Crystal record: HfTaIr2 (Pm)

HfTaIr2 was modelled from ZrTaIr2 (Pm) by replacing Zr by Hf.

The geometry is from r2SCAN (our DFT code, 500 eV cutoff) under symmetry constraints. Values from the hybrid HSE06 (our DFT code) follow a separate relaxation.

Computing times, on virtual CPUs of a shared AMD EPYC server
Method | k-points | One run
r2SCAN (our DFT code) | 12×8×7 | 91 s on 1 CPU
r2SCAN+SOC (our DFT code) | 12×8×7 | 1.9 min on 2 CPUs
HSE06 (our DFT code) | 10×7×6 | 68 s on 4 CPUs
One run is the wall time to compute the 4-atom cell from scratch, at fixed geometry with those k-points, plus any analysis of its bands, orbitals and charges, which differs between methods.

The plasma energy is the unscreened one, from the bands' slopes on the Fermi surface, which was sampled on a fine grid of its own, and not on the k-mesh. It is not the plasmon's energy, which is shifted by transitions between bands. Among metals that have been measured, Drude fits to optical data mostly come within 10% of such values for simple and noble metals. They are up to about 40% lower for transition metals and their compounds, and lower still for strongly correlated ones. The mean over directions is a root mean square. Spin-orbit coupling can matter with Hf, Ir and Ta: in tests on metals with 5d elements, it lowered the plasma energy by 5% typically and 17% at most. The product ρλ of resistivity and mean free path follows from the Fermi surface alone, which was sampled on a fine grid of its own, and not on the k-mesh. It assumes one mean free path λ for all electrons, and gives neither ρ nor λ by itself. The smaller it is, the less resistivity a thin film's or wire's surfaces add. As a guide to real films it is rough: among metals that have been measured, fits to resistivity against thickness match it for some, and are larger for most, at times tenfold. The mean over directions is a harmonic one. Spin-orbit coupling can matter with Hf, Ir and Ta: in tests on W and Pt, it raised ρλ by 10 to 25%. HSE06 tends to make a metal's bands too wide and its moments too large, so a GGA is often nearer to measurement.

Method | Formation energy (eV/atom) | Volume per atom (Å³) | Drude plasma energy (mean over directions), in eV | Resistivity times mean free path, ρλ (mean over directions), in 10⁻¹⁶ Ω m²
r2SCAN | −0.816 | 17.08 | 4.20 | 14.0
HSE06 | −0.904 | 17.00 | n/a | n/a

It has no band gap in r2SCAN. It has none in HSE06 either.

At 0 K, PBEsol in the program VASP finds no imaginary vibration at the zone centre, though the machine-learned potential SevenNet-l3i5 finds almost no stiffness against one strain.

The crystal is monoclinic (Pm). Its primitive cell in extended XYZ format, in Å:
4
Lattice="3.0718 0 -0.0509 0 4.3745 0 -1.5291 0 5.1107" pbc="T T T"
Hf 3.032 0 -0.05
Ta -0.001 2.187 2.957
Ir 1.527 0 2.404
Ir 1.506 2.187 0.516